Relaxed structures: In3Al2As4Sb

In In3Al2As4Sb, every As atom was replaced by N or P. Each began in the structure of In3Al2As4Sb, and the atoms and the lattice relaxed within its symmetry.

In3Al2As4Sb (Imm2), relaxed in r2SCAN:
{"group": "Imm2", "cell": {"a": 4.252, "b": 4.27, "c": 30.12}, "sites": [["Al", "2a", 0, 0, 0.4484], ["Al", "2a", 0, 0, 0.6543], ["As", "2b", 0, 0.5, 0.1984], ["As", "2b", 0, 0.5, 0.4051], ["As", "2b", 0, 0.5, 0.8018], ["As", "2b", 0, 0.5, 0.9919], ["In", "2a", 0, 0, 0.0437], ["In", "2a", 0, 0, 0.2504], ["In", "2a", 0, 0, 0.853], ["Sb", "2b", 0, 0.5, 0.6029]]}

In3Al2As4Sb (Imm2), relaxed in HISS+SOC:
{"group": "Imm2", "cell": {"a": 4.225, "b": 4.24, "c": 29.973}, "sites": [["Al", "2b", 0, 0.5, 0.4484], ["Al", "2b", 0, 0.5, 0.6543], ["As", "2a", 0, 0, 0.1987], ["As", "2a", 0, 0, 0.4046], ["As", "2a", 0, 0, 0.8018], ["As", "2a", 0, 0, 0.9923], ["In", "2b", 0, 0.5, 0.0439], ["In", "2b", 0, 0.5, 0.2505], ["In", "2b", 0, 0.5, 0.8528], ["Sb", "2a", 0, 0, 0.6027]]}

In3Al2N4Sb (Imm2), relaxed in r2SCAN:
{"group": "Imm2", "cell": {"a": 3.26, "b": 3.349, "c": 32.41}, "sites": [["Al", "2b", 0, 0.5, 0.4247], ["Al", "2b", 0, 0.5, 0.6954], ["In", "2b", 0, 0.5, 0.2687], ["In", "2b", 0, 0.5, 0.852], ["In", "2b", 0, 0.5, 0.999], ["N", "2a", 0, 0, 0.2253], ["N", "2a", 0, 0, 0.3935], ["N", "2a", 0, 0, 0.8097], ["N", "2a", 0, 0, 0.9541], ["Sb", "2a", 0, 0, 0.6277]]}

In3Al2N4Sb (Imm2), relaxed in PBEsol:
{"group": "Imm2", "cell": {"a": 3.254, "b": 3.337, "c": 31.62}, "sites": [["Al", "2a", 0, 0, 0.427], ["Al", "2a", 0, 0, 0.6923], ["In", "2a", 0, 0, 0.0032], ["In", "2a", 0, 0, 0.2673], ["In", "2a", 0, 0, 0.8525], ["N", "2b", 0, 0.5, 0.2231], ["N", "2b", 0, 0.5, 0.3951], ["N", "2b", 0, 0.5, 0.8094], ["N", "2b", 0, 0.5, 0.9576], ["Sb", "2b", 0, 0.5, 0.6224]]}

In3Al2N4Sb (Imm2), relaxed in HSE06:
{"group": "Imm2", "cell": {"a": 3.254, "b": 3.344, "c": 32.407}, "sites": [["Al", "2a", 0, 0, 0.4242], ["Al", "2a", 0, 0, 0.696], ["In", "2a", 0, 0, 0.269], ["In", "2a", 0, 0, 0.8518], ["In", "2a", 0, 0, 0.9983], ["N", "2b", 0, 0.5, 0.2259], ["N", "2b", 0, 0.5, 0.3929], ["N", "2b", 0, 0.5, 0.8097], ["N", "2b", 0, 0.5, 0.9538], ["Sb", "2b", 0, 0.5, 0.6283]]}

In3Al2P4Sb (Imm2), relaxed in r2SCAN:
{"group": "Imm2", "cell": {"a": 4.131, "b": 4.158, "c": 29.315}, "sites": [["Al", "2b", 0, 0.5, 0.447], ["Al", "2b", 0, 0.5, 0.6571], ["In", "2b", 0, 0.5, 0.0407], ["In", "2b", 0, 0.5, 0.2517], ["In", "2b", 0, 0.5, 0.8532], ["P", "2a", 0, 0, 0.2003], ["P", "2a", 0, 0, 0.4047], ["P", "2a", 0, 0, 0.8027], ["P", "2a", 0, 0, 0.9896], ["Sb", "2a", 0, 0, 0.6029]]}

In3Al2P4Sb (Imm2), relaxed in PBEsol:
{"group": "Imm2", "cell": {"a": 4.12, "b": 4.145, "c": 29.143}, "sites": [["Al", "2a", 0, 0, 0.447], ["Al", "2a", 0, 0, 0.6572], ["In", "2a", 0, 0, 0.0406], ["In", "2a", 0, 0, 0.2518], ["In", "2a", 0, 0, 0.8532], ["P", "2b", 0, 0.5, 0.2005], ["P", "2b", 0, 0.5, 0.4046], ["P", "2b", 0, 0.5, 0.8027], ["P", "2b", 0, 0.5, 0.9897], ["Sb", "2b", 0, 0.5, 0.6028]]}

In3Al2P4Sb (Imm2), relaxed in r2SCAN+D3(BJ):
{"group": "Imm2", "cell": {"a": 4.113, "b": 4.14, "c": 29.173}, "sites": [["Al", "2b", 0, 0.5, 0.447], ["Al", "2b", 0, 0.5, 0.6571], ["In", "2b", 0, 0.5, 0.0406], ["In", "2b", 0, 0.5, 0.2517], ["In", "2b", 0, 0.5, 0.8533], ["P", "2a", 0, 0, 0.2003], ["P", "2a", 0, 0, 0.4048], ["P", "2a", 0, 0, 0.8027], ["P", "2a", 0, 0, 0.9896], ["Sb", "2a", 0, 0, 0.6029]]}

In3Al2P4Sb (Imm2), relaxed in HISS+SOC:
{"group": "Imm2", "cell": {"a": 4.105, "b": 4.128, "c": 29.161}, "sites": [["Al", "2b", 0, 0.5, 0.447], ["Al", "2b", 0, 0.5, 0.6571], ["In", "2b", 0, 0.5, 0.0409], ["In", "2b", 0, 0.5, 0.2518], ["In", "2b", 0, 0.5, 0.853], ["P", "2a", 0, 0, 0.2006], ["P", "2a", 0, 0, 0.4043], ["P", "2a", 0, 0, 0.8026], ["P", "2a", 0, 0, 0.99], ["Sb", "2a", 0, 0, 0.6027]]}

In3Al2P4Sb (Imm2), held on the lattice of In3Al2As4Sb, relaxed in r2SCAN:
{"group": "Imm2", "cell": {"a": 4.252, "b": 4.27, "c": 30.12}, "sites": [["Al", "2a", 0, 0, 0.447], ["Al", "2a", 0, 0, 0.6569], ["In", "2a", 0, 0, 0.0411], ["In", "2a", 0, 0, 0.2518], ["In", "2a", 0, 0, 0.8531], ["P", "2b", 0, 0.5, 0.2004], ["P", "2b", 0, 0.5, 0.4044], ["P", "2b", 0, 0.5, 0.8026], ["P", "2b", 0, 0.5, 0.9898], ["Sb", "2b", 0, 0.5, 0.6029]]}

In3Al2P4Sb (Imm2), held on the lattice of In3Al2As4Sb, relaxed in PBEsol:
{"group": "Imm2", "cell": {"a": 4.245, "b": 4.261, "c": 29.965}, "sites": [["Al", "2b", 0, 0.5, 0.4469], ["Al", "2b", 0, 0.5, 0.657], ["In", "2b", 0, 0.5, 0.0409], ["In", "2b", 0, 0.5, 0.2519], ["In", "2b", 0, 0.5, 0.8531], ["P", "2a", 0, 0, 0.2007], ["P", "2a", 0, 0, 0.4043], ["P", "2a", 0, 0, 0.8026], ["P", "2a", 0, 0, 0.9899], ["Sb", "2a", 0, 0, 0.6027]]}

In3Al2P4Sb (Imm2), held on the lattice of In3Al2As4Sb, relaxed in HSE06:
{"group": "Imm2", "cell": {"a": 4.252, "b": 4.269, "c": 30.117}, "sites": [["Al", "2b", 0, 0.5, 0.4471], ["Al", "2b", 0, 0.5, 0.6568], ["In", "2b", 0, 0.5, 0.0411], ["In", "2b", 0, 0.5, 0.2518], ["In", "2b", 0, 0.5, 0.8531], ["P", "2a", 0, 0, 0.2005], ["P", "2a", 0, 0, 0.4043], ["P", "2a", 0, 0, 0.8025], ["P", "2a", 0, 0, 0.9901], ["Sb", "2a", 0, 0, 0.6028]]}
